Hexagonal Zr9Mo4Co from first principles

The starting structure is Materials Project mp-1005986.

VASP relaxed the atoms and the lattice in PBE, with PBE PAW potentials (Co, Zr_sv, Mo_pv), a 520 eV cutoff, Gaussian smearing of 0.1 eV and 4×4×3 k-points along the computed cell's own vectors. The spins are collinear and spin–orbit coupling is left out, so no moment has an orbital part. An atom's moment is the part within a sphere round it, so the atoms' moments needn't add up to the cell's.

Computing times, on virtual CPUs of a shared Intel Xeon server
Method | k-points | Work | Runs | Total CPU time
PBE (VASP) | 4×4×3 | 1 cell of 28 atoms, relaxed | 3 | 2.7 h
A total includes any relaxation, mostly from another method's geometry, and further runs for band edges, spin states, other properties or references, whose cells and meshes can differ.

The PBE formation energy is against the pure elements, each relaxed by the same method, and has no fitted corrections. In a test on known compounds, such values lay typically 0.05 eV per atom from measured enthalpies, and over 0.18 in one case of ten. It doesn't show whether the crystal is stable against other compounds.

Property | Method and value
Net spin moment of the 28-atom cell | PBE gives 0.00 μB
Formation energy | PBE gives −0.129 eV/atom
Volume | PBE gives 20.15 Å³ per atom

In PBE the state given has no atom with a moment of 0.1 μB or more, and no gap or one of under 0.1 eV. Its spins started with sizes of 2.5 μB on Co. The crystal was first relaxed from a start with parallel spins, and one other pattern of signs was then tried at that geometry. That ended with much the same moments as the first. An order that wasn't tried may lie lower. The relaxation kept the symmetry of the atoms and their starting spins. Any distortions of under 0.02 Å were then averaged out.

The crystal is hexagonal, P63/mmc (No. 194), with a = 8.802 Å, c = 8.409 Å. These and the sites are of the conventional cell, and the computed one has 28 atoms.

Element | Site | Position | Spin moment in PBE (μB)
Co | 2c | 1/3, 2/3, 1/4 | 0.00
Zr | 6h | 0.5426, 0.0852, 1/4 | 0.00
Zr | 12k | 0.2007, 0.4015, 0.0578 | 0.00
Mo | 2a | 0, 0, 0 | 0.00
Mo | 6h | 0.2206, 0.1103, 1/4 | 0.00